Relaxed structures: TaRuCoAl

Biaxial strain was applied to TaRuCoAl in the (001) plane. Positive strain is tensile. The atoms and the rest of the lattice relaxed, so that the only stress is the imposed one.

TaRuCoAl (P4mm), relaxed in PBE (CP2K):
{"group": "P4mm", "cell": {"a": 3.095, "c": 5.831}, "sites": [["Al", "1a", 0, 0, 0.9923], ["Co", "1b", 0.5, 0.5, 0.751], ["Ru", "1b", 0.5, 0.5, 0.2453], ["Ta", "1a", 0, 0, 0.5114]]}

TaRuCoAl (P4mm), -0.75% biaxial strain in the (001) plane, relaxed in PBEsol (our DFT code):
{"group": "P4mm", "cell": {"a": 3.044, "c": 5.827}, "sites": [["Al", "1a", 0, 0, 0.9922], ["Co", "1b", 0.5, 0.5, 0.7522], ["Ru", "1b", 0.5, 0.5, 0.2442], ["Ta", "1a", 0, 0, 0.5113]]}

TaRuCoAl (P4mm), +0.75% biaxial strain in the (001) plane, relaxed in PBEsol (our DFT code):
{"group": "P4mm", "cell": {"a": 3.09, "c": 5.765}, "sites": [["Al", "1a", 0, 0, 0.9928], ["Co", "1b", 0.5, 0.5, 0.751], ["Ru", "1b", 0.5, 0.5, 0.245], ["Ta", "1a", 0, 0, 0.5112]]}

TaRuCoAl (P4mm), +1.5% biaxial strain in the (001) plane, relaxed in PBEsol (our DFT code):
{"group": "P4mm", "cell": {"a": 3.113, "c": 5.738}, "sites": [["Al", "1a", 0, 0, 0.9931], ["Co", "1b", 0.5, 0.5, 0.7505], ["Ru", "1b", 0.5, 0.5, 0.2453], ["Ta", "1a", 0, 0, 0.511]]}

TaRuCoAl (P4mm), +1.5% biaxial strain in the (001) plane, relaxed in r2SCAN (our DFT code):
{"group": "P4mm", "cell": {"a": 3.125, "c": 5.762}, "sites": [["Al", "1a", 0, 0, 0.9933], ["Co", "1b", 0.5, 0.5, 0.7495], ["Ru", "1b", 0.5, 0.5, 0.246], ["Ta", "1a", 0, 0, 0.5112]]}

TaRuCoAl (P4mm), +1.5% biaxial strain in the (001) plane, relaxed in PBE (CP2K):
{"group": "P4mm", "cell": {"a": 3.141, "c": 5.777}, "sites": [["Al", "1a", 0, 0, 0.9929], ["Co", "1b", 0.5, 0.5, 0.7503], ["Ru", "1b", 0.5, 0.5, 0.2457], ["Ta", "1a", 0, 0, 0.5111]]}

TaRuCoAl (P4mm), +1.5% biaxial strain in the (001) plane, other dimensions held, relaxed in PBEsol (our DFT code):
{"group": "P4mm", "cell": {"a": 3.113, "c": 5.794}, "sites": [["Al", "1a", 0, 0, 0.9931], ["Co", "1b", 0.5, 0.5, 0.7496], ["Ru", "1b", 0.5, 0.5, 0.2462], ["Ta", "1a", 0, 0, 0.5111]]}
